Orthorhombic CsErSe3S from first principles

CsErSe3S was derived from CsErSe4 (P4/nbm; itself made from CsGdTe4 by substitution) by replacing 25% of the Se by S in an ordered pattern.

Structure relaxed by PBEsol in a DFT program. Relaxed separately: the machine-learned potential MACE-MPA-0.

Computing times, on virtual CPUs of a shared Intel Xeon (Granite Rapids) server
Method | k-points | One run
PBEsol | 6×6×4 | 2.8 min on 16 CPUs
HSE06+D3(BJ)-ATM | 3×3×2 | 10 min on 6 CPUs
MACE-MPA-0 | n/a | under 1 s on 1 CPU
One run is the wall time to compute the 12-atom cell from scratch, at fixed geometry with those k-points, plus any analysis of its bands, orbitals and charges, which differs between methods.

The density of states is a broadened average over interpolated bands, and can be 20% or more from the value at the Fermi level itself. The formation energy's elemental references include the S8 molecule. PBEsol: Without U the 4f levels lie too near the Fermi level. Bulk CsErSe3S was computed with parallel spins. At its relaxed geometry under PBEsol, one antiparallel start ends about 55 meV per magnetic atom lower, so the moment, gap and stability given are not the ground state's.

Formation energy (eV/atom): PBEsol gives −1.170, MACE-MPA-0 gives −1.170
Spin moment per atom (μB): PBEsol gives 0.46
Volume per atom (Å³): PBEsol gives 27.25, MACE-MPA-0 gives 28.83
Bulk modulus (GPa): MACE-MPA-0 gives 38
Density of states within 0.4 eV of E_F (states/eV per atom): PBEsol gives 0.89

It has no band gap in PBEsol, and the states at the Fermi level are mainly Er f. r2SCAN in a DFT program has no result, as it didn't converge within the allowed steps.

At 0 K, MACE-MPA-0 finds no imaginary vibration in a supercell of 48 atoms. Its PBEsol energy of mixing from CsErSe4 and CsErS4 in the P4/nbm structure is +11 meV/atom.

{"space_group": "Aem2 (No. 39)", "abc_angstrom": [8.891, 8.579, 8.574], "angles": [90, 90, 90], "sites": [["S", "4c", 0.3189, 0.25, 0.1124], ["Se", "8d", 0.6954, 0.1108, 0.2508], ["Se", "4c", 0.3078, 0.25, 0.3765], ["Cs", "4a", 0, 0, 0.0066], ["Er", "4b", 0.5, 0, 0.0028]]}